Relaxed structures: Pt3AgCu2Al2

In Pt3AgCu2Al2, one Cu atom in 8 was replaced by Pd or Cd. All runs used one cell of 32 atoms, in which the atoms and the lattice relaxed.

Pt3AgCu2Al2 (Pmmm), relaxed in SOGGA (VASP):
{"group": "Pmmm", "cell": {"a": 3.883, "b": 3.954, "c": 7.156}, "sites": [["Ag", "1g", 0, 0.5, 0.5], ["Al", "2q", 0, 0, 0.2414], ["Cu", "2t", 0.5, 0.5, 0.2479], ["Pt", "1b", 0.5, 0, 0], ["Pt", "1d", 0.5, 0, 0.5], ["Pt", "1e", 0, 0.5, 0]]}

Pd substituting for Cu in Pt3AgCu2Al2 (Pmmm), 1 in 8, relaxed in r2SCAN (our DFT code):
{"group": "Fmm2", "cell": {"a": 8.022, "b": 15.651, "c": 14.435}, "sites": [["Ag", "8c", 0, 0.1259, 0.8732], ["Ag", "8c", 0, 0.1263, 0.3793], ["Al", "16e", 0.2458, 0.1199, 0.2444], ["Al", "16e", 0.2499, 0.1293, 0.5051], ["Cu", "4a", 0, 0, 0.0005], ["Cu", "4a", 0, 0, 0.5013], ["Cu", "4a", 0, 0, 0.7487], ["Cu", "8c", 0, 0.2482, 0.2488], ["Cu", "8c", 0, 0.2494, 0.5012], ["Pd", "4a", 0, 0, 0.2507], ["Pt", "8b", 0.25, 0.25, 0.1292], ["Pt", "8b", 0.25, 0.25, 0.3715], ["Pt", "8c", 0, 0.1253, 0.6266], ["Pt", "8c", 0, 0.1264, 0.1196], ["Pt", "8d", 0.2465, 0, 0.8825], ["Pt", "8d", 0.2485, 0, 0.6185]]}

Pd substituting for Cu in Pt3AgCu2Al2 (Pmmm), 1 in 8, relaxed in PBEsol (our DFT code):
{"group": "Fmm2", "cell": {"a": 7.953, "b": 15.577, "c": 14.439}, "sites": [["Ag", "8c", 0, 0.1258, 0.8733], ["Ag", "8c", 0, 0.1262, 0.379], ["Al", "16e", 0.2459, 0.1204, 0.2451], ["Al", "16e", 0.25, 0.1288, 0.0044], ["Cu", "4a", 0, 0, 0.0006], ["Cu", "4a", 0, 0, 0.5012], ["Cu", "4a", 0, 0, 0.7488], ["Cu", "8c", 0, 0.2484, 0.2488], ["Cu", "8c", 0, 0.2495, 0.5012], ["Pd", "4a", 0, 0, 0.2505], ["Pt", "8b", 0.25, 0.25, 0.1287], ["Pt", "8b", 0.25, 0.25, 0.3717], ["Pt", "8c", 0, 0.1253, 0.6265], ["Pt", "8c", 0, 0.1263, 0.12], ["Pt", "8d", 0.2467, 0, 0.882], ["Pt", "8d", 0.2485, 0, 0.619]]}

Pd substituting for Cu in Pt3AgCu2Al2 (Pmmm), 1 in 8, relaxed in SOGGA (VASP):
{"group": "Fmm2", "cell": {"a": 7.912, "b": 15.524, "c": 14.413}, "sites": [["Ag", "8c", 0, 0.1257, 0.8736], ["Ag", "8c", 0, 0.1261, 0.3788], ["Al", "16e", 0.2462, 0.1208, 0.2454], ["Al", "16e", 0.25, 0.1285, 0.0043], ["Cu", "4a", 0, 0, 0.0007], ["Cu", "4a", 0, 0, 0.5012], ["Cu", "4a", 0, 0, 0.7487], ["Cu", "8c", 0, 0.2486, 0.2488], ["Cu", "8c", 0, 0.2495, 0.5012], ["Pd", "4a", 0, 0, 0.2504], ["Pt", "8b", 0.25, 0.25, 0.1284], ["Pt", "8b", 0.25, 0.25, 0.3719], ["Pt", "8c", 0, 0.1252, 0.6263], ["Pt", "8c", 0, 0.1263, 0.1203], ["Pt", "8d", 0.2467, 0, 0.8815], ["Pt", "8d", 0.2486, 0, 0.6194]]}

Pd substituting for Cu in Pt3AgCu2Al2 (Pmmm), 1 in 8, relaxed in HSE06 (our DFT code):
{"group": "Fmm2", "cell": {"a": 8.043, "b": 15.67, "c": 14.449}, "sites": [["Ag", "8c", 0, 0.1257, 0.8732], ["Ag", "8c", 0, 0.1263, 0.3791], ["Al", "16e", 0.245, 0.1196, 0.2435], ["Al", "16e", 0.2499, 0.1291, 0.006], ["Cu", "4a", 0, 0, 0.0004], ["Cu", "4a", 0, 0, 0.5015], ["Cu", "4a", 0, 0, 0.7484], ["Cu", "8c", 0, 0.2485, 0.2487], ["Cu", "8c", 0, 0.2495, 0.5014], ["Pd", "4a", 0, 0, 0.2506], ["Pt", "8b", 0.25, 0.25, 0.129], ["Pt", "8b", 0.25, 0.25, 0.372], ["Pt", "8c", 0, 0.1252, 0.6264], ["Pt", "8c", 0, 0.1263, 0.12], ["Pt", "8d", 0.247, 0, 0.8821], ["Pt", "8d", 0.2491, 0, 0.6186]]}

Cd substituting for Cu in Pt3AgCu2Al2 (Pmmm), 1 in 8, relaxed in r2SCAN (our DFT code):
{"group": "Fmm2", "cell": {"a": 8.053, "b": 15.751, "c": 14.457}, "sites": [["Ag", "8c", 0, 0.1256, 0.8751], ["Ag", "8c", 0, 0.1278, 0.3787], ["Al", "16e", 0.2415, 0.1299, 0.7437], ["Al", "16e", 0.2488, 0.1244, 0.005], ["Cd", "4a", 0, 0, 0.2519], ["Cu", "4a", 0, 0, 0.0033], ["Cu", "4a", 0, 0, 0.5002], ["Cu", "4a", 0, 0, 0.7493], ["Cu", "8c", 0, 0.2489, 0.2481], ["Cu", "8c", 0, 0.2497, 0.0007], ["Pt", "8b", 0.25, 0.25, 0.1222], ["Pt", "8b", 0.25, 0.25, 0.3752], ["Pt", "8c", 0, 0.1252, 0.6238], ["Pt", "8c", 0, 0.1269, 0.1228], ["Pt", "8d", 0.2447, 0, 0.8799], ["Pt", "8d", 0.2456, 0, 0.6235]]}

Cd substituting for Cu in Pt3AgCu2Al2 (Pmmm), 1 in 8, relaxed in PBEsol (our DFT code):
{"group": "Fmm2", "cell": {"a": 7.981, "b": 15.664, "c": 14.473}, "sites": [["Ag", "8c", 0, 0.1256, 0.8753], ["Ag", "8c", 0, 0.1275, 0.3785], ["Al", "16e", 0.2416, 0.1294, 0.7446], ["Al", "16e", 0.2489, 0.1247, 0.0044], ["Cd", "4a", 0, 0, 0.2514], ["Cu", "4a", 0, 0, 0.0031], ["Cu", "4a", 0, 0, 0.5002], ["Cu", "4a", 0, 0, 0.7491], ["Cu", "8c", 0, 0.2489, 0.2482], ["Cu", "8c", 0, 0.2498, 0.0009], ["Pt", "8b", 0.25, 0.25, 0.1229], ["Pt", "8b", 0.25, 0.25, 0.3751], ["Pt", "8c", 0, 0.1252, 0.6238], ["Pt", "8c", 0, 0.1268, 0.1228], ["Pt", "8d", 0.2448, 0, 0.8794], ["Pt", "8d", 0.2457, 0, 0.6232]]}

Cd substituting for Cu in Pt3AgCu2Al2 (Pmmm), 1 in 8, relaxed in SOGGA (VASP):
{"group": "Fmm2", "cell": {"a": 7.943, "b": 15.606, "c": 14.451}, "sites": [["Ag", "8c", 0, 0.1256, 0.8753], ["Ag", "8c", 0, 0.1275, 0.3786], ["Al", "16e", 0.2418, 0.1292, 0.7448], ["Al", "16e", 0.249, 0.1249, 0.0042], ["Cd", "4a", 0, 0, 0.2515], ["Cu", "4a", 0, 0, 0.0031], ["Cu", "4a", 0, 0, 0.5001], ["Cu", "4a", 0, 0, 0.7491], ["Cu", "8c", 0, 0.2488, 0.2482], ["Cu", "8c", 0, 0.2499, 0.0009], ["Pt", "8b", 0.25, 0.25, 0.123], ["Pt", "8b", 0.25, 0.25, 0.375], ["Pt", "8c", 0, 0.1253, 0.6238], ["Pt", "8c", 0, 0.1269, 0.1227], ["Pt", "8d", 0.2447, 0, 0.8795], ["Pt", "8d", 0.2457, 0, 0.623]]}

Cd substituting for Cu in Pt3AgCu2Al2 (Pmmm), 1 in 8, relaxed in HSE06 (our DFT code):
{"group": "Fmm2", "cell": {"a": 8.083, "b": 15.765, "c": 14.473}, "sites": [["Ag", "8c", 0, 0.1254, 0.8751], ["Ag", "8c", 0, 0.1277, 0.3788], ["Al", "16e", 0.2416, 0.1302, 0.7428], ["Al", "16e", 0.2487, 0.1241, 0.006], ["Cd", "4a", 0, 0, 0.2516], ["Cu", "4a", 0, 0, 0.0032], ["Cu", "4a", 0, 0, 0.5007], ["Cu", "4a", 0, 0, 0.7492], ["Cu", "8c", 0, 0.249, 0.2479], ["Cu", "8c", 0, 0.2496, 0.0009], ["Pt", "8b", 0.25, 0.25, 0.122], ["Pt", "8b", 0.25, 0.25, 0.3749], ["Pt", "8c", 0, 0.1252, 0.6239], ["Pt", "8c", 0, 0.1267, 0.123], ["Pt", "8d", 0.2455, 0, 0.8799], ["Pt", "8d", 0.246, 0, 0.6239]]}
